Relaxed structures: Sr2NiZnN

In Sr2NiZnN, a fraction x of the Ni atoms was replaced by Pt. Every composition used one cell of 10 atoms with 2 of these sites, and the atoms and the lattice relaxed.

Sr2NiZnN (P4/mmm), relaxed in r2SCAN (our DFT code):
{"group": "P4/mmm", "cell": {"a": 5.42, "c": 3.578}, "sites": [["N", "1b", 0, 0, 0.5], ["Ni", "1a", 0, 0, 0], ["Sr", "2e", 0, 0.5, 0.5], ["Zn", "1c", 0.5, 0.5, 0]]}

Sr2NiZnN (P4/mmm), relaxed in AM05 (VASP):
{"group": "P4/mmm", "cell": {"a": 5.38, "c": 3.563}, "sites": [["N", "1b", 0, 0, 0.5], ["Ni", "1a", 0, 0, 0], ["Sr", "2e", 0, 0.5, 0.5], ["Zn", "1c", 0.5, 0.5, 0]]}

Sr2NiZnN (P4/mmm), relaxed in MS-B86bl (VASP):
{"group": "P4/mmm", "cell": {"a": 5.473, "c": 3.621}, "sites": [["N", "1b", 0, 0, 0.5], ["Ni", "1a", 0, 0, 0], ["Sr", "2e", 0, 0.5, 0.5], ["Zn", "1c", 0.5, 0.5, 0]]}

Sr2NiZnN (P4/mmm), relaxed in WC (SIESTA):
{"group": "P4/mmm", "cell": {"a": 5.288, "c": 3.56}, "sites": [["N", "1b", 0, 0, 0.5], ["Ni", "1a", 0, 0, 0], ["Sr", "2e", 0, 0.5, 0.5], ["Zn", "1c", 0.5, 0.5, 0]]}

Sr4NiPtZn2N2 (I4/mmm), relaxed in PBEsol (our DFT code):
{"group": "I4/mmm", "cell": {"a": 7.571, "c": 7.382}, "sites": [["N", "4e", 0, 0, 0.2624], ["Ni", "2b", 0, 0, 0.5], ["Pt", "2a", 0, 0, 0], ["Sr", "8f", 0.25, 0.25, 0.25], ["Zn", "4c", 0, 0.5, 0]]}

Sr4NiPtZn2N2 (I4/mmm), relaxed in AM05 (VASP):
{"group": "I4/mmm", "cell": {"a": 7.614, "c": 7.383}, "sites": [["N", "4e", 0, 0, 0.2622], ["Ni", "2b", 0, 0, 0.5], ["Pt", "2a", 0, 0, 0], ["Sr", "8f", 0.25, 0.25, 0.25], ["Zn", "4c", 0, 0.5, 0]]}

Sr4NiPtZn2N2 (I4/mmm), relaxed in MS-B86bl (VASP):
{"group": "I4/mmm", "cell": {"a": 7.76, "c": 7.46}, "sites": [["N", "4e", 0, 0, 0.261], ["Ni", "2b", 0, 0, 0.5], ["Pt", "2a", 0, 0, 0], ["Sr", "8f", 0.25, 0.25, 0.25], ["Zn", "4c", 0, 0.5, 0]]}

Sr4NiPtZn2N2 (I4/mmm), relaxed in HSE06 (our DFT code):
{"group": "I4/mmm", "cell": {"a": 7.658, "c": 7.474}, "sites": [["N", "4e", 0, 0, 0.2622], ["Ni", "2b", 0, 0, 0.5], ["Pt", "2a", 0, 0, 0], ["Sr", "8f", 0.25, 0.25, 0.25], ["Zn", "4c", 0, 0.5, 0]]}

Sr4NiPtZn2N2 (I4/mmm), relaxed in WC (SIESTA):
{"group": "I4/mmm", "cell": {"a": 7.462, "c": 7.423}, "sites": [["N", "4e", 0, 0, 0.2626], ["Ni", "2b", 0, 0, 0.5], ["Pt", "2a", 0, 0, 0], ["Sr", "8f", 0.25, 0.25, 0.25], ["Zn", "4c", 0, 0.5, 0]]}

Sr2PtZnN (P4/mmm), relaxed in r2SCAN (our DFT code):
{"group": "P4/mmm", "cell": {"a": 5.415, "c": 3.85}, "sites": [["N", "1b", 0, 0, 0.5], ["Pt", "1a", 0, 0, 0], ["Sr", "2e", 0, 0.5, 0.5], ["Zn", "1c", 0.5, 0.5, 0]]}

Sr2PtZnN (P4/mmm), relaxed in AM05 (VASP):
{"group": "P4/mmm", "cell": {"a": 5.389, "c": 3.816}, "sites": [["N", "1b", 0, 0, 0.5], ["Pt", "1a", 0, 0, 0], ["Sr", "2e", 0, 0.5, 0.5], ["Zn", "1c", 0.5, 0.5, 0]]}

Sr2PtZnN (P4/mmm), relaxed in MS-B86bl (VASP):
{"group": "P4/mmm", "cell": {"a": 5.505, "c": 3.837}, "sites": [["N", "1b", 0, 0, 0.5], ["Pt", "1a", 0, 0, 0], ["Sr", "2e", 0, 0.5, 0.5], ["Zn", "1c", 0.5, 0.5, 0]]}

Sr2PtZnN (P4/mmm), relaxed in WC (SIESTA):
{"group": "P4/mmm", "cell": {"a": 5.267, "c": 3.855}, "sites": [["N", "1b", 0, 0, 0.5], ["Pt", "1a", 0, 0, 0], ["Sr", "2e", 0, 0.5, 0.5], ["Zn", "1c", 0.5, 0.5, 0]]}
